Relaxed structures: Au7AgGa2Sb2

One point defect at a time was put into Au7AgGa2Sb2: Au vacancy (12-fold site); C interstitial. The perfect cell has 24 atoms. Its lattice was held, and the atoms relaxed.

A neutral Au vacancy (12-fold site) in Au7AgGa2Sb2 (I4/mmm), 24-atom cell, relaxed in r2SCAN:
{"group": "Cmmm", "cell": {"a": 5.666, "b": 31.588, "c": 5.666}, "sites": [["Ag", "2a", 0, 0, 0], ["Ag", "2c", 0, 0.5, 0.5], ["Au", "2b", 0, 0.5, 0], ["Au", "4i", 0, 0.2994, 0], ["Au", "4j", 0, 0.1998, 0.5], ["Au", "16r", 0.2483, 0.0682, 0.2517], ["Ga", "4i", 0, 0.378, 0], ["Ga", "4j", 0, 0.1213, 0.5], ["Sb", "4i", 0, 0.2121, 0], ["Sb", "4j", 0, 0.2872, 0.5]]}

A neutral Au vacancy (12-fold site) in Au7AgGa2Sb2 (I4/mmm), 24-atom cell, relaxed in PBEsol:
{"group": "Cmmm", "cell": {"a": 5.608, "b": 31.462, "c": 5.608}, "sites": [["Ag", "2a", 0, 0, 0], ["Ag", "2c", 0, 0.5, 0.5], ["Au", "2b", 0, 0.5, 0], ["Au", "4i", 0, 0.2996, 0], ["Au", "4j", 0, 0.1996, 0.5], ["Au", "16r", 0.2482, 0.0673, 0.2517], ["Ga", "4i", 0, 0.3781, 0], ["Ga", "4j", 0, 0.1213, 0.5], ["Sb", "4i", 0, 0.2122, 0], ["Sb", "4j", 0, 0.287, 0.5]]}

A neutral C interstitial in Au7AgGa2Sb2 (I4/mmm), 24-atom cell, relaxed in r2SCAN:
25
Lattice="4.0062 4.0062 0 4.0062 -4.0062 0 -2.0031 2.0031 -15.7941" pbc="T T T"
Ag -1.961 2.046 -15.791
Au 0.023 0.023 -15.741
Au 4.066 0.06 -15.743
Au 2.074 0.097 -13.647
Au 0.097 2.074 -13.647
Au 4.053 2.102 -13.557
Au 2.102 4.053 -13.557
C 5.026 1.02 -12.002
Ga 0.123 0.123 -11.924
Ga 3.642 -0.364 -11.7
Sb 5.707 1.701 -10.078
Au 3.817 3.817 -9.502
Au 3.662 -0.345 -9.199
Sb 1.819 1.819 -8.957
Sb 3.877 3.877 -6.77
Sb 3.911 -0.095 -6.533
Au 5.909 1.903 -6.317
Au 1.883 1.883 -6.244
Ga 2.046 -1.96 -3.835
Ga 2.005 2.005 -3.818
Au 6.053 0.03 -2.195
Au 4.036 2.046 -2.195
Au 4.035 -1.965 -2.138
Au 2.042 0.028 -2.138
Ag 4.068 0.061 -0.006

A neutral C interstitial in Au7AgGa2Sb2 (I4/mmm), 24-atom cell, relaxed in PBEsol:
25
Lattice="3.9654 3.9654 0 3.9654 -3.9654 0 -1.9827 1.9827 -15.7309" pbc="T T T"
Ag 2.033 -1.932 -15.726
Au 0.029 0.029 -15.68
Au 4.033 0.068 -15.684
Au 2.049 0.09 -13.615
Au 0.09 2.049 -13.615
Au 4.012 2.073 -13.514
Au 2.073 4.012 -13.514
C 4.983 1.017 -11.966
Ga 0.125 0.125 -11.866
Ga 3.595 -0.371 -11.659
Sb 5.625 1.66 -10.006
Au 3.766 3.766 -9.454
Au 3.605 -0.361 -9.17
Sb 1.791 1.791 -8.923
Sb 3.829 3.829 -6.738
Sb 3.864 -0.101 -6.511
Au 5.842 1.876 -6.316
Au 1.853 1.853 -6.218
Ga 2.04 -1.926 -3.841
Ga 2.004 2.004 -3.804
Au 6.003 0.046 -2.16
Au 4.012 2.038 -2.16
Au 4.006 -1.932 -2.112
Au 2.034 0.04 -2.112
Ag 4.03 0.065 -0.002
